Relaxed structures: Y2ZnSi

In Y2ZnSi, a fraction x of the Si atoms was replaced by Ge. Every composition used one cell of 12 atoms with 3 of these sites, and the atoms and the lattice relaxed.

Y2ZnSi (C2/m), relaxed in r2SCAN (our DFT code):
{"group": "C2/m", "cell": {"a": 6.865, "b": 6.865, "c": 3.716, "beta": 90.05}, "sites": [["Si", "2b", 0, 0.5, 0], ["Y", "4f", 0.25, 0.25, 0.5], ["Zn", "2a", 0, 0, 0]]}

Y2ZnSi (C2/m), relaxed in PBEsol (our DFT code):
{"group": "C2/m", "cell": {"a": 6.847, "b": 6.846, "c": 3.598, "beta": 90.01}, "sites": [["Si", "2b", 0, 0.5, 0], ["Y", "4f", 0.25, 0.25, 0.5], ["Zn", "2a", 0, 0, 0]]}

Y2ZnSi (C2/m), relaxed in vdW-DF3-opt1 (Quantum ESPRESSO):
{"group": "C2/m", "cell": {"a": 6.846, "b": 6.848, "c": 3.614, "beta": 90.02}, "sites": [["Si", "2b", 0, 0.5, 0], ["Y", "4f", 0.25, 0.25, 0.5], ["Zn", "2a", 0, 0, 0]]}

Y2ZnSi (C2/m), relaxed in r2SCAN+D3(BJ) (our DFT code):
{"group": "C2/m", "cell": {"a": 6.825, "b": 6.824, "c": 3.689, "beta": 90.06}, "sites": [["Si", "2b", 0, 0.5, 0], ["Y", "4f", 0.25, 0.25, 0.5], ["Zn", "2a", 0, 0, 0]]}

Y2ZnSi (C2/m), relaxed in HSE06 (our DFT code):
{"group": "C2/m", "cell": {"a": 6.857, "b": 6.859, "c": 3.731, "beta": 90.05}, "sites": [["Si", "2b", 0, 0.5, 0], ["Y", "4f", 0.25, 0.25, 0.5], ["Zn", "2a", 0, 0, 0]]}

Y6Zn3Si2Ge (C2/m), relaxed in PBEsol (our DFT code):
{"group": "C2/m", "cell": {"a": 9.968, "b": 6.852, "c": 7.746, "beta": 105.54}, "sites": [["Ge", "2c", 0, 0, 0.5], ["Si", "4i", 0.1674, 0.5, 0.1679], ["Y", "4f", 0.25, 0.25, 0.5], ["Y", "8j", 0.0836, 0.2514, 0.8352], ["Zn", "2d", 0, 0.5, 0.5], ["Zn", "4i", 0.1665, 0, 0.1665]]}

Y6Zn3Si2Ge (C2/m), relaxed in vdW-DF3-opt1 (Quantum ESPRESSO):
{"group": "C2/m", "cell": {"a": 9.986, "b": 6.851, "c": 7.75, "beta": 105.38}, "sites": [["Ge", "2c", 0, 0, 0.5], ["Si", "4i", 0.1674, 0.5, 0.1676], ["Y", "4f", 0.25, 0.25, 0.5], ["Y", "8j", 0.0834, 0.2512, 0.8348], ["Zn", "2d", 0, 0.5, 0.5], ["Zn", "4i", 0.1668, 0, 0.1663]]}

Y6Zn3Si2Ge (C2/m), relaxed in r2SCAN+D3(BJ) (our DFT code):
{"group": "C2/m", "cell": {"a": 10.084, "b": 6.833, "c": 7.768, "beta": 104.22}, "sites": [["Ge", "2c", 0, 0, 0.5], ["Si", "4i", 0.167, 0.5, 0.1677], ["Y", "4f", 0.25, 0.25, 0.5], ["Y", "8j", 0.0837, 0.2512, 0.835], ["Zn", "2d", 0, 0.5, 0.5], ["Zn", "4i", 0.1665, 0, 0.1663]]}

Y6Zn3Si2Ge (C2/m), relaxed in HSE06 (our DFT code):
{"group": "C2/m", "cell": {"a": 10.172, "b": 6.869, "c": 7.825, "beta": 103.93}, "sites": [["Ge", "2c", 0, 0, 0.5], ["Si", "4i", 0.1664, 0.5, 0.1683], ["Y", "4f", 0.25, 0.25, 0.5], ["Y", "8j", 0.0844, 0.2515, 0.8356], ["Zn", "2d", 0, 0.5, 0.5], ["Zn", "4i", 0.1656, 0, 0.167]]}

Y6Zn3SiGe2 (C2/m), relaxed in PBEsol (our DFT code):
{"group": "C2/m", "cell": {"a": 10.0, "b": 6.86, "c": 7.764, "beta": 105.42}, "sites": [["Ge", "4i", 0.166, 0, 0.6654], ["Si", "2b", 0, 0.5, 0], ["Y", "4e", 0.25, 0.25, 0], ["Y", "8j", 0.083, 0.2514, 0.3314], ["Zn", "2a", 0, 0, 0], ["Zn", "4i", 0.1669, 0.5, 0.6668]]}

Y6Zn3SiGe2 (C2/m), relaxed in vdW-DF3-opt1 (Quantum ESPRESSO):
{"group": "C2/m", "cell": {"a": 10.012, "b": 6.855, "c": 7.761, "beta": 105.19}, "sites": [["Ge", "4i", 0.166, 0, 0.6658], ["Si", "2b", 0, 0.5, 0], ["Y", "4e", 0.25, 0.25, 0], ["Y", "8j", 0.0833, 0.2511, 0.3319], ["Zn", "2a", 0, 0, 0], ["Zn", "4i", 0.1665, 0.5, 0.6671]]}

Y6Zn3SiGe2 (C2/m), relaxed in r2SCAN+D3(BJ) (our DFT code):
{"group": "C2/m", "cell": {"a": 10.111, "b": 6.843, "c": 7.783, "beta": 104.09}, "sites": [["Ge", "4i", 0.1665, 0, 0.6655], ["Si", "2b", 0, 0.5, 0], ["Y", "4e", 0.25, 0.25, 0], ["Y", "8j", 0.0829, 0.2512, 0.3317], ["Zn", "2a", 0, 0, 0], ["Zn", "4i", 0.167, 0.5, 0.667]]}

Y2ZnGe (C2/m), relaxed in r2SCAN (our DFT code):
{"group": "C2/m", "cell": {"a": 6.892, "b": 6.894, "c": 3.758, "beta": 90.04}, "sites": [["Ge", "2b", 0, 0.5, 0], ["Y", "4f", 0.25, 0.25, 0.5], ["Zn", "2a", 0, 0, 0]]}

Y2ZnGe (C2/m), relaxed in PBEsol (our DFT code):
{"group": "C2/m", "cell": {"a": 6.869, "b": 6.868, "c": 3.653, "beta": 90.02}, "sites": [["Ge", "2b", 0, 0.5, 0], ["Y", "4f", 0.25, 0.25, 0.5], ["Zn", "2a", 0, 0, 0]]}

Y2ZnGe (C2/m), relaxed in vdW-DF3-opt1 (Quantum ESPRESSO):
{"group": "C2/m", "cell": {"a": 6.857, "b": 6.858, "c": 3.663, "beta": 90.04}, "sites": [["Ge", "2b", 0, 0.5, 0], ["Y", "4f", 0.25, 0.25, 0.5], ["Zn", "2a", 0, 0, 0]]}

Y2ZnGe (C2/m), relaxed in r2SCAN+D3(BJ) (our DFT code):
{"group": "C2/m", "cell": {"a": 6.851, "b": 6.852, "c": 3.733, "beta": 90.05}, "sites": [["Ge", "2b", 0, 0.5, 0], ["Y", "4f", 0.25, 0.25, 0.5], ["Zn", "2a", 0, 0, 0]]}

Y2ZnGe (C2/m), relaxed in HSE06 (our DFT code):
{"group": "C2/m", "cell": {"a": 6.899, "b": 6.894, "c": 3.778, "beta": 90.02}, "sites": [["Ge", "2b", 0, 0.5, 0], ["Y", "4f", 0.25, 0.25, 0.5], ["Zn", "2a", 0, 0, 0]]}
